Relaxed structures: Ga3Al2As2Sb3

In Ga3Al2As2Sb3, one Ga atom in 9 (next to 4 Sb) was replaced by Si or Zn. All runs used one cell of 30 atoms, in which the atoms and the lattice relaxed.

Ga3Al2As2Sb3 (I-4m2), relaxed in r2SCAN (VASP):
{"group": "I-4m2", "cell": {"a": 4.218, "c": 29.778}, "sites": [["Al", "4e", 0, 0, 0.394], ["As", "4f", 0, 0.5, 0.6513], ["Ga", "2a", 0, 0, 0], ["Ga", "4e", 0, 0, 0.1975], ["Sb", "2c", 0, 0.5, 0.25], ["Sb", "4f", 0, 0.5, 0.0526]]}

Ga3Al2As2Sb3 (I-4m2), relaxed in SOGGA (VASP):
{"group": "I-4m2", "cell": {"a": 4.195, "c": 29.601}, "sites": [["Al", "4e", 0, 0, 0.3939], ["As", "4f", 0, 0.5, 0.1516], ["Ga", "2a", 0, 0, 0], ["Ga", "4e", 0, 0, 0.1975], ["Sb", "2d", 0, 0.5, 0.75], ["Sb", "4f", 0, 0.5, 0.5525]]}

Si substituting for Ga (next to 4 Sb) in Ga3Al2As2Sb3 (I-4m2), 1 in 9, relaxed in r2SCAN (VASP):
{"group": "F222", "cell": {"a": 5.973, "b": 17.922, "c": 29.807}, "sites": [["Al", "8g", 0, 0, 0.3935], ["Al", "16k", 0.0031, 0.1666, 0.1065], ["As", "8h", 0.25, 0.25, 0.6508], ["As", "16k", 0.248, 0.0835, 0.3486], ["Ga", "8f", 0, 0.1669, 0.5], ["Ga", "8g", 0, 0, 0.1975], ["Ga", "16k", 0.0009, 0.167, 0.6974], ["Sb", "4c", 0.25, 0.25, 0.25], ["Sb", "8h", 0.25, 0.25, 0.0529], ["Sb", "8i", 0.25, 0.0834, 0.75], ["Sb", "16k", 0.248, 0.0829, 0.9475], ["Si", "4a", 0, 0, 0]]}

Si substituting for Ga (next to 4 Sb) in Ga3Al2As2Sb3 (I-4m2), 1 in 9, relaxed in PBEsol (VASP):
{"group": "F222", "cell": {"a": 5.964, "b": 17.882, "c": 29.74}, "sites": [["Al", "8g", 0, 0, 0.3935], ["Al", "16k", 0.0034, 0.1665, 0.1066], ["As", "8h", 0.25, 0.25, 0.6509], ["As", "16k", 0.2479, 0.0834, 0.3483], ["Ga", "8f", 0, 0.1669, 0.5], ["Ga", "8g", 0, 0, 0.1975], ["Ga", "16k", 0.0009, 0.167, 0.6974], ["Sb", "4c", 0.25, 0.25, 0.25], ["Sb", "8h", 0.25, 0.25, 0.0528], ["Sb", "8i", 0.25, 0.0835, 0.75], ["Sb", "16k", 0.2477, 0.0828, 0.9477], ["Si", "4a", 0, 0, 0]]}

Si substituting for Ga (next to 4 Sb) in Ga3Al2As2Sb3 (I-4m2), 1 in 9, relaxed in SOGGA (VASP):
{"group": "F222", "cell": {"a": 5.941, "b": 17.805, "c": 29.592}, "sites": [["Al", "8g", 0, 0, 0.3934], ["Al", "16k", 0.0036, 0.1664, 0.1067], ["As", "8h", 0.25, 0.25, 0.651], ["As", "16k", 0.2479, 0.0834, 0.3482], ["Ga", "8f", 0, 0.1668, 0.5], ["Ga", "8g", 0, 0, 0.1975], ["Ga", "16k", 0.0009, 0.1671, 0.6974], ["Sb", "4c", 0.25, 0.25, 0.25], ["Sb", "8h", 0.25, 0.25, 0.0528], ["Sb", "8i", 0.25, 0.0836, 0.75], ["Sb", "16k", 0.2474, 0.0828, 0.9477], ["Si", "4a", 0, 0, 0]]}

Zn substituting for Ga (next to 4 Sb) in Ga3Al2As2Sb3 (I-4m2), 1 in 9, relaxed in r2SCAN (VASP):
{"group": "F222", "cell": {"a": 5.94, "b": 17.791, "c": 29.984}, "sites": [["Al", "8g", 0, 0, 0.3938], ["Al", "16k", 0.0031, 0.1664, 0.8939], ["As", "8h", 0.25, 0.25, 0.6517], ["As", "16k", 0.249, 0.0834, 0.1514], ["Ga", "8f", 0, 0.165, 0.5], ["Ga", "8g", 0, 0, 0.1974], ["Ga", "16k", 0.0004, 0.1664, 0.3025], ["Sb", "4c", 0.25, 0.25, 0.25], ["Sb", "8h", 0.25, 0.25, 0.0523], ["Sb", "8i", 0.25, 0.0831, 0.75], ["Sb", "16k", 0.2473, 0.0819, 0.9477], ["Zn", "4a", 0, 0, 0]]}

Zn substituting for Ga (next to 4 Sb) in Ga3Al2As2Sb3 (I-4m2), 1 in 9, relaxed in PBEsol (VASP):
{"group": "F222", "cell": {"a": 5.927, "b": 17.751, "c": 29.919}, "sites": [["Al", "8g", 0, 0, 0.3939], ["Al", "16k", 0.0033, 0.1664, 0.894], ["As", "8h", 0.25, 0.25, 0.6519], ["As", "16k", 0.2491, 0.0835, 0.1515], ["Ga", "8f", 0, 0.165, 0.5], ["Ga", "8g", 0, 0, 0.1974], ["Ga", "16k", 0.0004, 0.1664, 0.3025], ["Sb", "4c", 0.25, 0.25, 0.25], ["Sb", "8h", 0.25, 0.25, 0.0521], ["Sb", "8i", 0.25, 0.0831, 0.75], ["Sb", "16k", 0.2467, 0.0816, 0.948], ["Zn", "4a", 0, 0, 0]]}

Zn substituting for Ga (next to 4 Sb) in Ga3Al2As2Sb3 (I-4m2), 1 in 9, relaxed in SOGGA (VASP):
{"group": "F222", "cell": {"a": 5.905, "b": 17.683, "c": 29.819}, "sites": [["Al", "8g", 0, 0, 0.3937], ["Al", "16k", 0.0034, 0.1664, 0.8939], ["As", "8h", 0.25, 0.25, 0.652], ["As", "16k", 0.249, 0.0835, 0.1516], ["Ga", "8f", 0, 0.165, 0.5], ["Ga", "8g", 0, 0, 0.1974], ["Ga", "16k", 0.0004, 0.1664, 0.3025], ["Sb", "4c", 0.25, 0.25, 0.25], ["Sb", "8h", 0.25, 0.25, 0.0521], ["Sb", "8i", 0.25, 0.083, 0.75], ["Sb", "16k", 0.2467, 0.0816, 0.948], ["Zn", "4a", 0, 0, 0]]}
